Computed properties of Hf2TiTe3H6 (Cm)

This crystal was built from HfTeH2 (R3m) by replacing 33.3% of the Hf by Ti in an ordered pattern.

Method
r2SCAN: meta-GGA DFT (our DFT code), gave the structure
HSE06: hybrid DFT (VASP), at the r2SCAN geometry
PBEsol: plane-wave DFT (our DFT code), relaxed for itself
HISS+SOC: hybrid DFT (our DFT code), relaxed for itself

Computing times, on virtual CPUs of a shared AMD EPYC server
Method | k-points | One run
r2SCAN (our DFT code) | 6×6×6 | 1.7 min on 1 CPU
PBEsol (our DFT code) | 6×6×6 | 93 s on 1 CPU
MS-PBEl (VASP) | 6×6×6 | not given
SCAN (GPAW) | 6×6×6 | not given
HSE06 (VASP) | 3×3×3 | not given
HISS+SOC (our DFT code) | 6×6×6 | 6.7 min on 16 CPUs
One run is the wall time to compute the 12-atom cell from scratch, at fixed geometry with those k-points, plus any analysis of its bands, orbitals and charges, which differs between methods.

HISS is a doubly range-separated hybrid on PBE, with exact exchange only at middle range. The density of states is a broadened average over interpolated bands, and can be 20% or more from the value at the Fermi level itself.

Structure
Monoclinic, Cm (No. 8), with a = 6.095 Å, b = 10.623 Å, c = 5.359 Å, β = 112.5°
H 2a (0.305, 0, 0.941), 4b (0.327, 0.3392, 0.961), 4b (0.125, 0.1759, 0.855), 2a (0.636, 0, 0.862)
Te 4b (0.293, 0.1634, 0.398), 2a (0.801, 0, 0.405)
Ti 2a (0.989, 0, 0.009)
Hf 4b (0.496, 0.1674, 0.998)

Stability
At 0 K, r2SCAN finds it unstable, with imaginary vibration at the zone centre (down to 90i cm⁻¹), though PBEsol finds no imaginary vibration at the zone centre. Its r2SCAN energy of mixing from HfTeH2 and TiTeH2 in the R3m structure is +8 meV/atom.

Properties
Property | r2SCAN | HSE06 | PBEsol | HISS+SOC
Band gap (eV) | 0.12 | 0.42 | 0.00 | 0.54
Formation energy (eV/atom) | −0.523 | n/a | −0.545 | n/a
Volume per atom (Å³) | 13.36 | n/a | 12.81 | 13.19
Density of states within 0.4 eV of E_F (states/eV per atom) | n/a | n/a | 0.21 | n/a